Relaxed structures: Tl3BiTe4

In Tl3BiTe4, every Te atom was replaced by S or Se. Each began in the structure of Tl3BiTe4, and the atoms and the lattice relaxed within its symmetry.

Tl3BiTe4 (I4/mmm), relaxed in PBEsol+D3(BJ) (GPAW):
{"group": "I4/mmm", "cell": {"a": 6.203, "c": 12.594}, "sites": [["Bi", "2a", 0, 0, 0], ["Te", "4c", 0, 0.5, 0], ["Te", "4e", 0, 0, 0.2459], ["Tl", "2b", 0, 0, 0.5], ["Tl", "4d", 0, 0.5, 0.25]]}

Tl3BiTe4 (I4/mmm), relaxed in OFR2 (VASP):
{"group": "I4/mmm", "cell": {"a": 6.31, "c": 13.007}, "sites": [["Bi", "2a", 0, 0, 0], ["Te", "4c", 0, 0.5, 0], ["Te", "4e", 0, 0, 0.2408], ["Tl", "2b", 0, 0, 0.5], ["Tl", "4d", 0, 0.5, 0.25]]}

Tl3BiTe4 (I4/mmm), relaxed in HSEsol (our DFT code):
{"group": "I4/mmm", "cell": {"a": 6.26, "c": 13.037}, "sites": [["Bi", "2a", 0, 0, 0], ["Te", "4c", 0, 0.5, 0], ["Te", "4e", 0, 0, 0.2386], ["Tl", "2b", 0, 0, 0.5], ["Tl", "4d", 0, 0.5, 0.25]]}

Tl3BiTe4 (I4/mmm), relaxed in LDA (CP2K):
{"group": "I4/mmm", "cell": {"a": 6.282, "c": 12.768}, "sites": [["Bi", "2a", 0, 0, 0], ["Te", "4c", 0, 0.5, 0], ["Te", "4e", 0, 0, 0.2442], ["Tl", "2b", 0, 0, 0.5], ["Tl", "4d", 0, 0.5, 0.25]]}

Tl3BiS4 (I4/mmm), unstable to distortion according to a learned potential, relaxed in PBEsol (our DFT code):
{"group": "I4/mmm", "cell": {"a": 5.745, "c": 11.871}, "sites": [["Bi", "2a", 0, 0, 0], ["S", "4c", 0, 0.5, 0], ["S", "4e", 0, 0, 0.2357], ["Tl", "2b", 0, 0, 0.5], ["Tl", "4d", 0, 0.5, 0.25]]}

Tl3BiS4 (I4/mmm), unstable to distortion according to a learned potential, relaxed in HSE06 (our DFT code):
{"group": "I4/mmm", "cell": {"a": 5.778, "c": 12.202}, "sites": [["Bi", "2a", 0, 0, 0], ["S", "4c", 0, 0.5, 0], ["S", "4e", 0, 0, 0.2296], ["Tl", "2b", 0, 0, 0.5], ["Tl", "4d", 0, 0.5, 0.25]]}

Tl3BiS4 (I4/mmm), unstable to distortion according to a learned potential, relaxed in LDA (CP2K):
{"group": "I4/mmm", "cell": {"a": 5.72, "c": 11.724}, "sites": [["Bi", "2a", 0, 0, 0], ["S", "4c", 0, 0.5, 0], ["S", "4e", 0, 0, 0.2382], ["Tl", "2b", 0, 0, 0.5], ["Tl", "4d", 0, 0.5, 0.25]]}

Tl3BiSe4 (I4/mmm), unstable to distortion according to a learned potential, relaxed in PBEsol (our DFT code):
{"group": "I4/mmm", "cell": {"a": 5.954, "c": 12.263}, "sites": [["Bi", "2a", 0, 0, 0], ["Se", "4c", 0, 0.5, 0], ["Se", "4e", 0, 0, 0.2386], ["Tl", "2b", 0, 0, 0.5], ["Tl", "4d", 0, 0.5, 0.25]]}

Tl3BiSe4 (I4/mmm), unstable to distortion according to a learned potential, relaxed in PBEsol+D3(BJ) (GPAW):
{"group": "I4/mmm", "cell": {"a": 5.877, "c": 11.978}, "sites": [["Bi", "2a", 0, 0, 0], ["Se", "4c", 0, 0.5, 0], ["Se", "4e", 0, 0, 0.2423], ["Tl", "2b", 0, 0, 0.5], ["Tl", "4d", 0, 0.5, 0.25]]}

Tl3BiSe4 (I4/mmm), unstable to distortion according to a learned potential, relaxed in r2SCAN+SOC (our DFT code):
{"group": "I4/mmm", "cell": {"a": 6.002, "c": 12.455}, "sites": [["Bi", "2a", 0, 0, 0], ["Se", "4c", 0, 0.5, 0], ["Se", "4e", 0, 0, 0.2392], ["Tl", "2b", 0, 0, 0.5], ["Tl", "4d", 0, 0.5, 0.25]]}

Tl3BiSe4 (I4/mmm), unstable to distortion according to a learned potential, relaxed in OFR2 (VASP):
{"group": "I4/mmm", "cell": {"a": 5.962, "c": 12.327}, "sites": [["Bi", "2a", 0, 0, 0], ["Se", "4c", 0, 0.5, 0], ["Se", "4e", 0, 0, 0.2371], ["Tl", "2b", 0, 0, 0.5], ["Tl", "4d", 0, 0.5, 0.25]]}

Tl3BiSe4 (I4/mmm), unstable to distortion according to a learned potential, relaxed in HSE06 (our DFT code):
{"group": "I4/mmm", "cell": {"a": 5.982, "c": 12.684}, "sites": [["Bi", "2a", 0, 0, 0], ["Se", "4c", 0, 0.5, 0], ["Se", "4e", 0, 0, 0.2312], ["Tl", "2b", 0, 0, 0.5], ["Tl", "4d", 0, 0.5, 0.25]]}

Tl3BiSe4 (I4/mmm), unstable to distortion according to a learned potential, relaxed in HSEsol (our DFT code):
{"group": "I4/mmm", "cell": {"a": 5.92, "c": 12.357}, "sites": [["Bi", "2a", 0, 0, 0], ["Se", "4c", 0, 0.5, 0], ["Se", "4e", 0, 0, 0.2351], ["Tl", "2b", 0, 0, 0.5], ["Tl", "4d", 0, 0.5, 0.25]]}

Tl3BiSe4 (I4/mmm), unstable to distortion according to a learned potential, relaxed in LDA (CP2K):
{"group": "I4/mmm", "cell": {"a": 5.923, "c": 12.094}, "sites": [["Bi", "2a", 0, 0, 0], ["Se", "4c", 0, 0.5, 0], ["Se", "4e", 0, 0, 0.2409], ["Tl", "2b", 0, 0, 0.5], ["Tl", "4d", 0, 0.5, 0.25]]}
